Relaxed structures: Pt3Sb

Shear strain was applied to Pt3Sb between [100] and [001]. The strain is the decrease of the right angle between them, in hundredths of a radian. Only the atoms relaxed in the strained cells.

Pt3Sb (I4/mmm), unstable to distortion according to a learned potential, relaxed in PBE (VASP):
{"group": "I4/mmm", "cell": {"a": 3.987, "c": 17.318}, "sites": [["Pt", "4c", 0, 0.5, 0], ["Pt", "4d", 0, 0.5, 0.25], ["Pt", "4e", 0, 0, 0.3864], ["Sb", "4e", 0, 0, 0.1356]]}

Pt3Sb (I4/mmm), unstable to distortion according to a learned potential, relaxed in PBEsol (SIESTA):
{"group": "I4/mmm", "cell": {"a": 3.952, "c": 17.114}, "sites": [["Pt", "4c", 0, 0.5, 0], ["Pt", "4d", 0, 0.5, 0.25], ["Pt", "4e", 0, 0, 0.3865], ["Sb", "4e", 0, 0, 0.1342]]}

Pt3Sb (I4/mmm), +0.75% shear strain between [100] and [001], relaxed in PBE (VASP):
{"group": "C2/m", "cell": {"a": 17.742, "b": 3.987, "c": 3.987, "beta": 102.56}, "sites": [["Pt", "2b", 0, 0.5, 0], ["Pt", "2c", 0, 0, 0.5], ["Pt", "4i", 0.1136, 0.5, 0.6113], ["Pt", "4i", 0.2498, 0, 0.7496], ["Sb", "4i", 0.1356, 0, 0.1345]]}

Pt3Sb (I4/mmm), +0.75% shear strain between [100] and [001], relaxed in PBEsol (SIESTA):
{"group": "C2/m", "cell": {"a": 17.535, "b": 3.952, "c": 3.952, "beta": 102.59}, "sites": [["Pt", "2b", 0, 0.5, 0], ["Pt", "2c", 0, 0, 0.5], ["Pt", "4i", 0.1135, 0.5, 0.612], ["Pt", "4i", 0.2499, 0.5, 0.2503], ["Sb", "4i", 0.1342, 0, 0.133]]}

Pt3Sb (I4/mmm), +1.5% shear strain between [100] and [001], relaxed in PBEsol (SIESTA):
{"group": "C2/m", "cell": {"a": 17.506, "b": 3.952, "c": 3.952, "beta": 102.19}, "sites": [["Pt", "2b", 0, 0.5, 0], ["Pt", "2c", 0, 0, 0.5], ["Pt", "4i", 0.1136, 0.5, 0.6105], ["Pt", "4i", 0.2497, 0.5, 0.2504], ["Sb", "4i", 0.1341, 0, 0.132]]}

Pt3Sb (I4/mmm), +2.25% shear strain between [100] and [001], relaxed in PBE (VASP) (doubtful: the cells may differ in a second way, such as a distortion that only some of them made, so their differences needn't come from the stated change):
{"group": "C2/m", "cell": {"a": 17.684, "b": 3.987, "c": 3.988, "beta": 101.74}, "sites": [["Pt", "2b", 0, 0.5, 0], ["Pt", "2c", 0, 0, 0.5], ["Pt", "4i", 0.1134, 0.5, 0.6035], ["Pt", "4i", 0.2441, 0, 0.7441], ["Sb", "4i", 0.135, 0, 0.133]]}

Pt3Sb (I4/mmm), +2.25% shear strain between [100] and [001], relaxed in PBEsol (SIESTA):
{"group": "C2/m", "cell": {"a": 17.478, "b": 3.952, "c": 3.952, "beta": 101.78}, "sites": [["Pt", "2b", 0, 0.5, 0], ["Pt", "2c", 0, 0, 0.5], ["Pt", "4i", 0.1136, 0.5, 0.608], ["Pt", "4i", 0.2496, 0, 0.7485], ["Sb", "4i", 0.1341, 0, 0.1303]]}
